Relaxed structures: SrRuIrSi2

In SrRuIrSi2, every Ir atom was replaced by Ni, Cu or Rh. Each began in the structure of SrRuIrSi2, and the atoms and the lattice relaxed within its symmetry.

SrRuIrSi2 (I-4m2), relaxed in AM05 (VASP):
{"group": "I-4m2", "cell": {"a": 4.156, "c": 10.161}, "sites": [["Ir", "2d", 0, 0.5, 0.75], ["Ru", "2c", 0, 0.5, 0.25], ["Si", "4e", 0, 0, 0.3633], ["Sr", "2a", 0, 0, 0]]}

SrRuIrSi2 (I-4m2), relaxed in MS-PBEl (VASP):
{"group": "I-4m2", "cell": {"a": 4.181, "c": 10.301}, "sites": [["Ir", "2d", 0, 0.5, 0.75], ["Ru", "2c", 0, 0.5, 0.25], ["Si", "4e", 0, 0, 0.3614], ["Sr", "2a", 0, 0, 0]]}

SrRuIrSi2 (I-4m2), relaxed in MS2 (VASP):
{"group": "I-4m2", "cell": {"a": 4.165, "c": 10.179}, "sites": [["Ir", "2d", 0, 0.5, 0.75], ["Ru", "2c", 0, 0.5, 0.25], ["Si", "4e", 0, 0, 0.3641], ["Sr", "2a", 0, 0, 0]]}

SrRuNiSi2 (I-4m2), relaxed in AM05 (VASP):
{"group": "I-4m2", "cell": {"a": 4.006, "c": 10.487}, "sites": [["Ni", "2d", 0, 0.5, 0.75], ["Ru", "2c", 0, 0.5, 0.25], ["Si", "4e", 0, 0, 0.3654], ["Sr", "2a", 0, 0, 0]]}

SrRuNiSi2 (I-4m2), relaxed in MS2 (VASP):
{"group": "I-4m2", "cell": {"a": 4.015, "c": 10.528}, "sites": [["Ni", "2d", 0, 0.5, 0.75], ["Ru", "2c", 0, 0.5, 0.25], ["Si", "4e", 0, 0, 0.3658], ["Sr", "2a", 0, 0, 0]]}

SrRuCuSi2 (I-4m2), relaxed in PBEsol (our DFT code):
{"group": "I-4m2", "cell": {"a": 4.059, "c": 10.404}, "sites": [["Cu", "2d", 0, 0.5, 0.75], ["Ru", "2c", 0, 0.5, 0.25], ["Si", "4e", 0, 0, 0.3708], ["Sr", "2a", 0, 0, 0]]}

SrRuCuSi2 (I-4m2), relaxed in AM05 (VASP):
{"group": "I-4m2", "cell": {"a": 4.062, "c": 10.389}, "sites": [["Cu", "2d", 0, 0.5, 0.75], ["Ru", "2c", 0, 0.5, 0.25], ["Si", "4e", 0, 0, 0.371], ["Sr", "2a", 0, 0, 0]]}

SrRuCuSi2 (I-4m2), relaxed in MS2 (VASP):
{"group": "I-4m2", "cell": {"a": 4.055, "c": 10.488}, "sites": [["Cu", "2d", 0, 0.5, 0.75], ["Ru", "2c", 0, 0.5, 0.25], ["Si", "4e", 0, 0, 0.3726], ["Sr", "2a", 0, 0, 0]]}

SrRuRhSi2 (I-4m2), relaxed in AM05 (VASP):
{"group": "I-4m2", "cell": {"a": 4.153, "c": 10.179}, "sites": [["Rh", "2d", 0, 0.5, 0.75], ["Ru", "2c", 0, 0.5, 0.25], ["Si", "4e", 0, 0, 0.3619], ["Sr", "2a", 0, 0, 0]]}

SrRuRhSi2 (I-4m2), relaxed in MS-PBEl (VASP):
{"group": "I-4m2", "cell": {"a": 4.182, "c": 10.359}, "sites": [["Rh", "2d", 0, 0.5, 0.75], ["Ru", "2c", 0, 0.5, 0.25], ["Si", "4e", 0, 0, 0.3593], ["Sr", "2a", 0, 0, 0]]}

SrRuRhSi2 (I-4m2), relaxed in MS2 (VASP):
{"group": "I-4m2", "cell": {"a": 4.165, "c": 10.205}, "sites": [["Rh", "2d", 0, 0.5, 0.75], ["Ru", "2c", 0, 0.5, 0.25], ["Si", "4e", 0, 0, 0.3624], ["Sr", "2a", 0, 0, 0]]}
